YAu4Li2 (I4/mmm)

YAu4Li2 was built from LaAu4Ag2 (I4/mmm) by replacing La by Y, then replacing Ag by Li.

VASP relaxed the cell in r2SCAN, with PBE PAW potentials (Li_sv, Y_sv, Au), a 520 eV cutoff, Gaussian smearing of 0.1 eV. A copy was also relaxed with PBEsol (GPAW) and the machine-learned potential PET-OMAD-S.

Computing times, on virtual CPUs of a shared AMD EPYC server
Method | k-points | One run
r2SCAN (VASP) | 9×9×9 | not given
PBEsol (GPAW) | 9×9×9 | 2.7 min on 2 CPUs
PET-OMAD-S | n/a | under 1 s on 1 CPU
One run is the wall time to compute the 7-atom cell from scratch, at fixed geometry with those k-points, plus any analysis of its bands, orbitals and charges, which differs between methods.

Optical values are for the mean permittivity over polarisations, from direct transitions, broadened by 0.1 eV or more, and lack excitons, local fields and phonons. They have a k-mesh of their own (14×14×14), which can leave them a few per cent off. Free electrons have Gaussian fillings of 0.2 eV here, and an assumed damping of 0.1 eV. In tests on known metals, the reflectance of orange or red light was typically 5 points off, but up to 30 in coloured ones such as copper and gold. In tests on known crystals, the index and extinction at 193 nm were typically 0.1 off, and at times 0.6. The density of states is a broadened average over interpolated bands, and can be 20% or more from the value at the Fermi level itself.

The crystal is tetragonal (I4/mmm). Its primitive cell in POSCAR format:
YAu4Li2
1.0
-3.4924 3.4924 2.6148
3.4924 -3.4924 2.6148
3.4924 3.4924 -2.6148
Li Y Au
2 1 4
Direct
0.75 0.25 0.5
0.25 0.75 0.5
0 0 0
0.2981 0.2981 0.5963
0.7019 0.7019 0.4037
0.2981 0.7019 0
0.7019 0.2981 0

At 0 K, PET-OMAD-S finds no imaginary vibration in a supercell of 56 atoms.

Formation energy (eV/atom): r2SCAN gives −0.717, PBEsol gives −0.656, PET-OMAD-S gives −0.653
Volume per atom (Å³): r2SCAN gives 18.22, PBEsol gives 17.94, PET-OMAD-S gives 17.72
Reflectance at 589 nm (%): r2SCAN gives 51.0, PBEsol gives 56.1
Refractive index at 589 nm: r2SCAN gives 2.56, PBEsol gives 2.44
Extinction coefficient at 193 nm: r2SCAN gives 1.81, PBEsol gives 1.75
Bulk modulus (GPa): PET-OMAD-S gives 91
Density of states at E_F (states/eV per atom): r2SCAN gives 0.44, PBEsol gives 0.46

It has no band gap in r2SCAN, and the states at the Fermi level are mainly Au p and Y d.